Relaxed structures: Cd3Hg3Se2STe3

One point defect at a time was put into Cd3Hg3Se2STe3: Te-on-Se antisite; Te-on-Hg antisite (site 2 of 2). The perfect cell has 36 atoms. Its lattice was held, and the atoms relaxed.

A neutral Te-on-Se antisite in Cd3Hg3Se2STe3 (Cm), 36-atom cell, relaxed in PBEsol:
36
Lattice="7.2307 1.2812 -6.6507 -7.2307 -1.2812 -6.6507 -7.2275 10.2316 0" pbc="T T T"
Te -2.697 3.841 -11.061
Te -6.302 8.959 -11.095
Hg 0.104 3.819 -11.006
Hg -7.144 6.273 -11.002
Hg -7.113 2.612 -8.873
S 0.87 2.583 -8.857
Cd 3.378 2.565 -8.875
S -6.323 5.081 -8.863
Cd -3.811 5.109 -8.868
Te -2.717 -0.006 -8.848
Hg 0.095 0.112 -8.785
Te -2.65 7.638 -8.837
Te 4.51 1.296 -6.693
Te -2.701 3.835 -6.67
Hg 0.106 3.816 -6.713
Te -9.885 6.381 -6.707
Hg -7.083 6.355 -6.737
Cd -3.716 8.953 -6.65
Se -6.367 1.303 -6.644
Cd -3.758 1.276 -6.638
Se 0.905 6.381 -6.643
Cd 3.519 6.387 -6.648
Se -6.333 8.952 -6.621
Te -2.663 0.048 -4.408
Se 0.903 2.578 -4.445
Cd 3.519 2.553 -4.435
Se -6.35 5.119 -4.441
Cd -3.74 5.095 -4.435
Cd -10.761 7.67 -4.437
Te -2.717 7.659 -4.413
Hg -7.084 10.228 -4.369
Te -2.696 3.815 -2.22
Hg -7.073 6.458 -2.204
S -6.328 8.95 -2.247
Cd -3.813 8.958 -2.22
Hg -7.142 10.24 -0.162

A neutral Te-on-Hg antisite (site 2 of 2) in Cd3Hg3Se2STe3 (Cm), 36-atom cell, spin-polarized, relaxed in PBEsol:
36
Lattice="7.2307 1.2812 -6.6507 -7.2307 -1.2812 -6.6507 -7.2275 10.2316 0" pbc="T T T"
Se -6.319 8.875 -11.179
Te -2.746 3.774 -11.07
Cd -3.687 8.911 -11.109
Hg -7.21 6.249 -10.961
Te -2.554 -0.115 -8.868
Hg -7.078 2.594 -8.868
Cd 3.519 2.639 -8.868
S 1.001 2.834 -8.868
S -6.291 5.078 -8.868
Cd -3.769 5.095 -8.868
Te -2.708 7.643 -8.868
Te -6.286 10.365 -8.868
Cd -3.727 1.167 -6.782
Hg -7.21 6.249 -6.774
Te -2.746 3.774 -6.665
Hg 0.03 3.888 -6.667
Te -9.977 6.393 -6.732
Se -6.338 1.298 -6.63
Te 4.463 1.285 -6.646
Se 0.878 6.442 -6.629
Cd 3.496 6.379 -6.63
Se -6.319 8.875 -6.556
Cd -3.687 8.911 -6.627
Se 0.892 2.579 -4.455
Cd -3.735 5.097 -4.455
Se -6.353 5.16 -4.456
Te -2.768 0.004 -4.439
Hg -7.201 2.607 -4.417
Te -2.746 7.674 -4.353
Hg 0 0.062 -4.299
Cd 3.504 2.448 -4.303
Te -2.647 3.894 -2.217
Hg -7.143 6.461 -2.217
S -6.43 8.956 -2.217
Cd -3.935 9.054 -2.217
Hg -0.001 0.062 -0.135
